Crystal record: ScAgPtZn (F-43m)

ScAgPtZn was modelled from ScRhPtZn (F-43m) by replacing Rh by Ag.

Method
Structure relaxed by r2SCAN in our DFT code. Relaxed separately: the hybrid HSE06 (our DFT code).

Computing times, on virtual CPUs of a shared AMD EPYC server
Method | k-points | One run
r2SCAN (our DFT code) | 10×10×10 | 25 s on 1 CPU
MS1 (VASP) | 10×10×10 | not given
LAK (VASP) | 10×10×10 | not given
HSE06 (our DFT code) | 8×8×8 | 35 s on 4 CPUs
One run is the wall time to compute the 4-atom cell from scratch, at fixed geometry with those k-points, plus any analysis of its bands, orbitals and charges, which differs between methods.

The plasma energy is the unscreened one, from the bands' slopes on the Fermi surface, which was sampled on a fine grid of its own, and not on the k-mesh. It is not the plasmon's energy, which is shifted by transitions between bands. Among metals that have been measured, Drude fits to optical data mostly come within 10% of such values for simple and noble metals. They are up to about 40% lower for transition metals and their compounds, and lower still for strongly correlated ones. Spin-orbit coupling can matter with Pt: in tests on metals with 5d elements, it lowered the plasma energy by 5% typically and 17% at most. The product ρλ of resistivity and mean free path follows from the Fermi surface alone, which was sampled on a fine grid of its own, and not on the k-mesh. It assumes one mean free path λ for all electrons, and gives neither ρ nor λ by itself. The smaller it is, the less resistivity a thin film's or wire's surfaces add. As a guide to real films it is rough: among metals that have been measured, fits to resistivity against thickness match it for some, and are larger for most, at times tenfold. Spin-orbit coupling can matter with Pt: in tests on W and Pt, it raised ρλ by 10 to 25%. HSE06 tends to make a metal's bands too wide and its moments too large, so a GGA is often nearer to measurement.

Structure
{"space_group": "F-43m (No. 216)", "abc_angstrom": [6.42, 6.42, 6.42], "angles": [90, 90, 90], "sites": [["Sc", "4a", 0, 0, 0], ["Zn", "4b", 0, 0, 0.5], ["Ag", "4c", 0.25, 0.25, 0.25], ["Pt", "4d", 0.25, 0.25, 0.75]]}

Properties
Formation energy (eV/atom): r2SCAN gives −0.649, HSE06 gives −0.691
Volume per atom (Å³): r2SCAN gives 16.54, HSE06 gives 16.78
Drude plasma energy (mean over directions), in eV: r2SCAN gives 6.08
Resistivity times mean free path, ρλ (mean over directions), in 10⁻¹⁶ Ω m²: r2SCAN gives 9.60

It has no band gap in r2SCAN. It has none in HSE06 either.

Stability
At 0 K, PBEsol in our DFT code finds an imaginary vibration in a supercell of 256 atoms, which may only come from too few k-points, though local-orbital LDA in the program SIESTA finds no imaginary vibration at the zone centre.